Relaxed structures: Zn5S3Se2

The amount of P in Zn5S3Se2 was varied, by putting it in place of one S atom (site 2 of 3) in cells of 30 and 20 atoms. In each cell the atoms and the lattice relaxed.

P substituting for S (site 2 of 3) in Zn5S3Se2 (R3m), 11.1% P, spin-polarized, relaxed in r2SCAN (VASP):
30
Lattice="-5.8207 3.362 -0.0005 5.8194 3.3598 0.001 -1.9419 -1.1212 -15.9676" pbc="T T T"
Zn -3.894 2.234 -15.899
Zn -0.006 2.229 -15.9
Zn 3.867 2.241 -15.899
S -3.897 2.232 -13.581
S -0.003 2.23 -13.582
S 3.869 2.243 -13.581
Zn -0.012 -0.007 -12.821
Zn -1.952 3.355 -12.785
Zn 1.927 3.354 -12.82
S -5.816 3.363 -10.473
P -1.938 3.363 -10.482
S 1.942 3.364 -10.472
Zn -1.933 1.158 -9.779
Zn -3.845 4.47 -9.779
Zn -0.032 4.463 -9.77
Se -1.926 1.118 -7.277
Se 1.945 1.133 -7.277
Se 0.021 4.494 -7.274
Zn 0.014 0.009 -6.369
Zn -1.929 3.368 -6.383
Zn 1.954 3.369 -6.368
Se -0.001 0 -3.928
Se -1.945 3.358 -3.939
Se 1.939 3.36 -3.927
Zn -3.885 2.239 -3.008
Zn -0.008 2.243 -3.015
Zn -1.943 5.594 -3.015
S -3.891 2.235 -0.689
S -0.008 2.241 -0.694
S -1.944 5.595 -0.694

P substituting for S (site 2 of 3) in Zn5S3Se2 (R3m), 11.1% P, spin-polarized, relaxed in PBEsol (VASP):
30
Lattice="-5.7904 3.343 0.0016 5.7905 3.3431 -0.0032 -1.9235 -1.1106 -15.8833" pbc="T T T"
Zn -3.859 2.229 -15.813
Zn 0.01 2.229 -15.819
Zn 3.865 2.237 -15.821
S -3.858 2.23 -13.506
S 0.014 2.23 -13.511
S 3.869 2.241 -13.512
Zn 0.008 0.006 -12.755
Zn 1.939 3.348 -12.757
Zn -1.919 3.349 -12.719
S 0.004 0.003 -10.42
P -1.925 3.346 -10.425
S 1.935 3.345 -10.422
Zn -1.927 1.15 -9.734
Zn -3.828 4.442 -9.734
Zn -0.022 4.445 -9.738
Se -1.928 1.102 -7.245
Se 1.92 1.122 -7.246
Se 0.014 4.465 -7.248
Zn -1.928 3.344 -6.363
Zn 0.002 0.001 -6.326
Zn 1.932 3.344 -6.328
Se 0 0.001 -3.903
Se -1.931 3.343 -3.925
Se 1.931 3.343 -3.904
Zn -3.855 2.232 -2.988
Zn -0.006 2.234 -2.991
Zn -1.929 5.565 -2.991
S -3.864 2.227 -0.681
S -0.003 2.233 -0.683
S -1.928 5.567 -0.683

P substituting for S (site 2 of 3) in Zn5S3Se2 (R3m), 16.7% P, relaxed in r2SCAN (VASP):
20
Lattice="3.8706 0 0 -1.9353 -3.352 0 -1.9353 1.1173 -32.0992" pbc="T T T"
Zn 0 -2.235 -32.076
S 0 -2.235 -29.77
Zn -1.935 -1.117 -28.947
P -1.935 -1.117 -26.618
Zn 0 0 -25.795
Se 0 0 -23.302
Zn -1.935 -1.117 -22.395
Se -1.935 -1.117 -19.948
Zn 0 -2.235 -19.037
S 0 -2.235 -16.706
Zn 1.935 -1.117 -15.963
S 1.935 -1.117 -13.627
Zn 0 0 -12.883
S 0 0 -10.546
Zn 0 -2.235 -9.803
Se 0 -2.235 -7.346
Zn 0 0 -6.431
Se 0 0 -4.002
Zn 1.935 -1.117 -3.063
S 1.935 -1.117 -0.756

P substituting for S (site 2 of 3) in Zn5S3Se2 (R3m), 16.7% P, relaxed in PBEsol (VASP):
20
Lattice="3.8488 0 0 -1.9244 -3.3332 0 -1.9244 1.1111 -31.9667" pbc="T T T"
Zn 0 -2.222 -31.942
S 0 -2.222 -29.649
Zn -1.924 -1.111 -28.836
P -1.924 -1.111 -26.516
Zn 0 0 -25.709
Se 0 0 -23.218
Zn -1.924 -1.111 -22.304
Se -1.924 -1.111 -19.866
Zn 0 -2.222 -18.947
S 0 -2.222 -16.629
Zn 1.924 -1.111 -15.89
S 1.924 -1.111 -13.565
Zn 0 0 -12.826
S 0 0 -10.501
Zn 0 -2.222 -9.763
Se 0 -2.222 -7.317
Zn 0 0 -6.401
Se 0 0 -3.985
Zn 1.924 -1.111 -3.043
S 1.924 -1.111 -0.75
